Relaxed structures: PtAgCuZn

Films of PtAgCuZn with (110) faces were cut to different thicknesses. Each has the bulk's composition, and bare surfaces. Indices refer to the conventional cell of the ordered crystal (Pmm2). The in-plane lattice was held at the bulk's, and all atoms relaxed.

The (110) surface of PtAgCuZn (Pmm2), 4.5 Å film, relaxed in r2SCAN:
8
Lattice="5.426 0 0 0 4.7344 0 0 0 15.2335" pbc="T T F"
Ag 4.129 0.754 6.348
Zn 0.028 3.143 6.363
Pt 2.616 3.119 6.54
Cu 1.366 0.718 6.581
Pt 2.616 1.452 8.694
Cu 1.366 3.853 8.652
Zn 0.028 1.428 8.87
Ag 4.129 3.817 8.885

The (110) surface of PtAgCuZn (Pmm2), 4.5 Å film, relaxed in PBEsol:
8
Lattice="5.3981 0 0 0 4.6991 0 0 0 15.2335" pbc="T T F"
Ag 4.105 0.745 6.376
Zn 0.022 3.113 6.388
Pt 2.611 3.094 6.547
Cu 1.359 0.714 6.583
Pt 2.611 1.443 8.686
Cu 1.359 3.823 8.651
Zn 0.022 1.424 8.845
Ag 4.105 3.792 8.858

The (110) surface of PtAgCuZn (Pmm2), 6.7 Å film, relaxed in r2SCAN:
12
Lattice="5.426 0 0 0 4.7344 0 0 0 17.467" pbc="T T F"
Ag 4.107 0.713 6.315
Zn 0.018 3.106 6.385
Pt 2.575 3.048 6.54
Cu 1.358 0.656 6.64
Zn 0.042 1.469 8.733
Pt 2.673 1.469 8.733
Cu 1.401 3.836 8.733
Ag 4.187 3.836 8.733
Cu 1.358 2.283 10.827
Pt 2.575 4.625 10.927
Zn 0.018 4.567 11.082
Ag 4.107 2.226 11.152

The (110) surface of PtAgCuZn (Pmm2), 6.7 Å film, relaxed in PBEsol:
12
Lattice="5.3981 0 0 0 4.6991 0 0 0 17.467" pbc="T T F"
Ag 4.084 0.712 6.355
Zn 0.014 3.083 6.407
Cu 1.353 0.659 6.645
Pt 2.572 3.033 6.555
Zn 0.036 1.458 8.733
Pt 2.659 1.458 8.733
Cu 1.39 3.808 8.733
Ag 4.159 3.808 8.733
Cu 1.353 2.257 10.822
Pt 2.572 4.582 10.912
Ag 4.084 2.205 11.112
Zn 0.014 4.532 11.06

The (110) surface of PtAgCuZn (Pmm2), 8.9 Å film, relaxed in r2SCAN:
16
Lattice="5.426 0 0 0 4.7344 0 0 0 19.7004" pbc="T T F"
Ag 4.085 0.694 6.314
Zn 0.003 3.072 6.373
Pt 2.551 3.028 6.546
Cu 1.331 0.627 6.653
Pt 2.654 1.437 8.747
Zn 0.061 1.468 8.725
Ag 4.189 3.83 8.687
Cu 1.405 3.81 8.776
Cu 1.405 2.23 10.924
Ag 4.189 2.211 11.013
Zn 0.061 4.572 10.975
Pt 2.654 4.604 10.953
Cu 1.331 0.679 13.047
Pt 2.551 3.013 13.154
Zn 0.003 2.968 13.327
Ag 4.085 0.612 13.386

The (110) surface of PtAgCuZn (Pmm2), 8.9 Å film, relaxed in PBEsol:
16
Lattice="5.3981 0 0 0 4.6991 0 0 0 19.7004" pbc="T T F"
Ag 4.062 0.693 6.358
Zn 5.396 3.052 6.397
Pt 2.547 3.013 6.567
Cu 1.329 0.632 6.663
Zn 0.055 1.457 8.73
Ag 4.163 3.801 8.7
Pt 2.644 1.429 8.753
Cu 1.396 3.784 8.782
Cu 1.396 2.211 10.918
Pt 2.644 4.566 10.947
Ag 4.163 2.194 11.001
Zn 0.055 4.538 10.97
Cu 1.329 0.664 13.037
Pt 2.547 2.982 13.133
Ag 4.062 0.603 13.342
Zn 5.396 2.943 13.304

The (110) surface of PtAgCuZn (Pmm2), 11.2 Å film, relaxed in r2SCAN:
20
Lattice="5.426 0 0 0 4.7344 0 0 0 21.9339" pbc="T T F"
Ag 4.068 0.697 6.305
Zn 5.413 3.076 6.349
Pt 2.538 3.033 6.534
Cu 1.322 0.631 6.633
Pt 2.632 1.428 8.75
Zn 0.054 1.456 8.709
Ag 4.18 3.827 8.675
Cu 1.39 3.795 8.773
Cu 1.426 2.204 10.967
Ag 4.196 2.204 10.967
Zn 0.086 4.571 10.967
Pt 2.644 4.571 10.967
Cu 1.39 0.613 13.161
Zn 0.054 2.951 13.225
Pt 2.632 2.98 13.184
Ag 4.18 0.58 13.259
Cu 1.322 3.777 15.301
Pt 2.538 1.375 15.4
Zn 5.413 1.331 15.585
Ag 4.068 3.711 15.629

The (110) surface of PtAgCuZn (Pmm2), 11.2 Å film, relaxed in PBEsol:
20
Lattice="5.3981 0 0 0 4.6991 0 0 0 21.9339" pbc="T T F"
Ag 4.046 0.695 6.36
Zn 5.381 3.055 6.379
Pt 2.535 3.016 6.563
Cu 1.32 0.634 6.653
Zn 0.048 1.447 8.721
Ag 4.153 3.798 8.695
Pt 2.624 1.421 8.763
Cu 1.383 3.769 8.787
Cu 1.415 2.187 10.967
Ag 4.169 2.187 10.967
Zn 0.079 4.537 10.967
Pt 2.637 4.537 10.967
Cu 1.383 0.606 13.147
Ag 4.153 0.577 13.239
Zn 0.048 2.928 13.213
Pt 2.624 2.954 13.171
Cu 1.32 3.741 15.281
Pt 2.535 1.359 15.371
Zn 5.381 1.319 15.555
Ag 4.046 3.68 15.574
